Relaxed structures: Y3ZnAl2

In Y3ZnAl2, a fraction x of the Al atoms was replaced by In. Every composition used one cell of 12 atoms with 4 of these sites, and the atoms and the lattice relaxed.

Y3ZnAl2 (P4/mmm), relaxed in PBEsol (our DFT code):
{"group": "P4/mmm", "cell": {"a": 3.517, "c": 10.865}, "sites": [["Al", "2h", 0.5, 0.5, 0.1712], ["Y", "1a", 0, 0, 0], ["Y", "2g", 0, 0, 0.3392], ["Zn", "1d", 0.5, 0.5, 0.5]]}

Y3ZnAl2 (P4/mmm), relaxed in SG4 (VASP):
{"group": "P4/mmm", "cell": {"a": 3.523, "c": 10.868}, "sites": [["Al", "2h", 0.5, 0.5, 0.1711], ["Y", "1a", 0, 0, 0], ["Y", "2g", 0, 0, 0.3389], ["Zn", "1d", 0.5, 0.5, 0.5]]}

Y3ZnAl2 (P4/mmm), relaxed in r2SCAN+SOC (our DFT code):
{"group": "P4/mmm", "cell": {"a": 3.555, "c": 10.99}, "sites": [["Al", "2h", 0.5, 0.5, 0.1714], ["Y", "1a", 0, 0, 0], ["Y", "2g", 0, 0, 0.339], ["Zn", "1d", 0.5, 0.5, 0.5]]}

Y6Zn2Al3In (I4mm), relaxed in PBEsol (our DFT code):
{"group": "I4mm", "cell": {"a": 5.001, "c": 21.97}, "sites": [["Al", "2a", 0, 0, 0.4127], ["Al", "2a", 0, 0, 0.5856], ["Al", "2a", 0, 0, 0.9124], ["In", "2a", 0, 0, 0.0858], ["Y", "4b", 0, 0.5, 0.1726], ["Y", "4b", 0, 0.5, 0.3301], ["Y", "4b", 0, 0.5, 0.4969], ["Zn", "2a", 0, 0, 0.2524], ["Zn", "2a", 0, 0, 0.752]]}

Y6Zn2Al3In (I4mm), relaxed in SG4 (VASP):
{"group": "I4mm", "cell": {"a": 5.009, "c": 21.975}, "sites": [["Al", "2a", 0, 0, 0.4127], ["Al", "2a", 0, 0, 0.5855], ["Al", "2a", 0, 0, 0.9125], ["In", "2a", 0, 0, 0.0857], ["Y", "4b", 0, 0.5, 0.1725], ["Y", "4b", 0, 0.5, 0.3302], ["Y", "4b", 0, 0.5, 0.4969], ["Zn", "2a", 0, 0, 0.2523], ["Zn", "2a", 0, 0, 0.752]]}

Y3ZnAlIn (I4/mmm), relaxed in PBEsol (our DFT code):
{"group": "I4/mmm", "cell": {"a": 5.026, "c": 22.204}, "sites": [["Al", "4e", 0, 0, 0.1628], ["In", "4e", 0, 0, 0.3373], ["Y", "4d", 0, 0.5, 0.25], ["Y", "8g", 0, 0.5, 0.0773], ["Zn", "2a", 0, 0, 0], ["Zn", "2b", 0, 0, 0.5]]}

Y3ZnAlIn (I4/mmm), relaxed in SG4 (VASP):
{"group": "I4/mmm", "cell": {"a": 5.035, "c": 22.207}, "sites": [["Al", "4e", 0, 0, 0.1628], ["In", "4e", 0, 0, 0.3372], ["Y", "4d", 0, 0.5, 0.25], ["Y", "8g", 0, 0.5, 0.0775], ["Zn", "2a", 0, 0, 0], ["Zn", "2b", 0, 0, 0.5]]}

Y3ZnAlIn (I4/mmm), relaxed in r2SCAN+SOC (our DFT code):
{"group": "I4/mmm", "cell": {"a": 5.091, "c": 22.397}, "sites": [["Al", "4e", 0, 0, 0.1628], ["In", "4e", 0, 0, 0.3373], ["Y", "4d", 0, 0.5, 0.25], ["Y", "8g", 0, 0.5, 0.0776], ["Zn", "2a", 0, 0, 0], ["Zn", "2b", 0, 0, 0.5]]}

Y3ZnAlIn (I4/mmm), relaxed in HSE06 (our DFT code):
{"group": "I4/mmm", "cell": {"a": 5.104, "c": 22.375}, "sites": [["Al", "4e", 0, 0, 0.1629], ["In", "4e", 0, 0, 0.3371], ["Y", "4d", 0, 0.5, 0.25], ["Y", "8g", 0, 0.5, 0.0783], ["Zn", "2a", 0, 0, 0], ["Zn", "2b", 0, 0, 0.5]]}

Y6Zn2AlIn3 (I4mm), relaxed in PBEsol (our DFT code):
{"group": "I4mm", "cell": {"a": 5.048, "c": 22.42}, "sites": [["Al", "2a", 0, 0, 0.5884], ["In", "2a", 0, 0, 0.0887], ["In", "2a", 0, 0, 0.4129], ["In", "2a", 0, 0, 0.9127], ["Y", "4b", 0, 0.5, 0.0028], ["Y", "4b", 0, 0.5, 0.1727], ["Y", "4b", 0, 0.5, 0.3249], ["Zn", "2a", 0, 0, 0.2485], ["Zn", "2a", 0, 0, 0.7479]]}

Y6Zn2AlIn3 (I4mm), relaxed in SG4 (VASP):
{"group": "I4mm", "cell": {"a": 5.056, "c": 22.429}, "sites": [["Al", "2a", 0, 0, 0.5884], ["In", "2a", 0, 0, 0.0887], ["In", "2a", 0, 0, 0.413], ["In", "2a", 0, 0, 0.9129], ["Y", "4b", 0, 0.5, 0.0028], ["Y", "4b", 0, 0.5, 0.1725], ["Y", "4b", 0, 0.5, 0.325], ["Zn", "2a", 0, 0, 0.2484], ["Zn", "2a", 0, 0, 0.748]]}

Y3ZnIn2 (P4/mmm), relaxed in r2SCAN (our DFT code):
{"group": "P4/mmm", "cell": {"a": 3.637, "c": 11.408}, "sites": [["In", "2h", 0.5, 0.5, 0.1768], ["Y", "1a", 0, 0, 0], ["Y", "2g", 0, 0, 0.3497], ["Zn", "1d", 0.5, 0.5, 0.5]]}

Y3ZnIn2 (P4/mmm), relaxed in PBEsol (our DFT code):
{"group": "P4/mmm", "cell": {"a": 3.585, "c": 11.314}, "sites": [["In", "2h", 0.5, 0.5, 0.1767], ["Y", "1a", 0, 0, 0], ["Y", "2g", 0, 0, 0.35], ["Zn", "1d", 0.5, 0.5, 0.5]]}

Y3ZnIn2 (P4/mmm), relaxed in SG4 (VASP):
{"group": "P4/mmm", "cell": {"a": 3.591, "c": 11.322}, "sites": [["In", "2h", 0.5, 0.5, 0.1766], ["Y", "1a", 0, 0, 0], ["Y", "2g", 0, 0, 0.3497], ["Zn", "1d", 0.5, 0.5, 0.5]]}

Y3ZnIn2 (P4/mmm), relaxed in r2SCAN+SOC (our DFT code):
{"group": "P4/mmm", "cell": {"a": 3.637, "c": 11.401}, "sites": [["In", "2h", 0.5, 0.5, 0.1767], ["Y", "1a", 0, 0, 0], ["Y", "2g", 0, 0, 0.3496], ["Zn", "1d", 0.5, 0.5, 0.5]]}

Y3ZnIn2 (P4/mmm), relaxed in HSE06 (our DFT code):
{"group": "P4/mmm", "cell": {"a": 3.646, "c": 11.406}, "sites": [["In", "2h", 0.5, 0.5, 0.1766], ["Y", "1a", 0, 0, 0], ["Y", "2g", 0, 0, 0.3485], ["Zn", "1d", 0.5, 0.5, 0.5]]}
